Tetragonal NaHgSbSe4 from first principles

NaHgSbSe4 was modelled from NaHgPS4 (I-4) by replacing P by Sb, then replacing S by Se.

Structure relaxed by r2SCAN in our DFT code. Also run on that structure: G0W0@HSE06 (VASP). Relaxed separately: PBEsol (our DFT code).

Computing times, on virtual CPUs of a shared AMD EPYC server
Method | k-points | One run
r2SCAN (our DFT code) | 5×5×5 | 63 s on 1 CPU
PBEsol (our DFT code) | 5×5×5 | 38 s on 1 CPU
mBJ (VASP) | 5×5×5 | not given
HSE06 (our DFT code) | 3×3×3 | 63 s on 1 CPU
HSE12s (our DFT code) | 3×3×3 | 64 s on 1 CPU
G0W0@HSE06 (VASP) | 2×2×2 | not given
evGW0@r2SCAN (VASP) | 2×2×2 | not given
One run is the wall time to compute the 7-atom cell from scratch, at fixed geometry with those k-points, plus any analysis of its bands, orbitals and charges, which differs between methods. Semilocal runs correct the energies, forces and stresses of HSE06 (our DFT code) and HSE12s (our DFT code) for a coarse k-mesh, and a single run's time leaves them out.

The G0W0@HSE06 gap is rough, as its basis and k-mesh aren't fully converged. Spin-orbit coupling is left out of the properties listed below, though the crystal holds Hg and Sb.

data_NaHgSbSe4
_symmetry_space_group_name_H-M 'I-4'
_symmetry_Int_Tables_number 82
_cell_length_a 6.746
_cell_length_b 6.746
_cell_length_c 10.21
_cell_angle_alpha 90
_cell_angle_beta 90
_cell_angle_gamma 90
loop_
_atom_site_label
_atom_site_fract_x
_atom_site_fract_y
_atom_site_fract_z
Na1 0 0 0
Sb1 0.5 0 0.25
Se1 0.2803 0.2459 0.1386
Hg1 0 0 0.5

Na has 4 Se at 2.89 Å; Hg has 4 Se at 2.67 Å; Sb has 4 Se at 2.50 Å.

Property | Method and value
Band gap (eV) | r2SCAN gives 1.48, G0W0@HSE06 gives 2.65, PBEsol gives 1.02
Formation energy (eV/atom) | r2SCAN gives −0.408, PBEsol gives −0.274
Volume per atom (Å³) | r2SCAN gives 33.19, PBEsol gives 32.05
Harmonic-mean electron mass (m_e) | r2SCAN gives 0.354, PBEsol gives 0.278
Harmonic-mean hole mass (m_e) | r2SCAN gives 1.32, PBEsol gives 1.28

In r2SCAN the gap is indirect; the valence edge is mainly Se p. The self-consistent evGW0@r2SCAN in the program VASP gives a band gap of 2.53 eV.

At 0 K, r2SCAN finds a vibration that is very soft or unstable, though the hybrid HSE06 in our DFT code finds no imaginary vibration at the zone centre.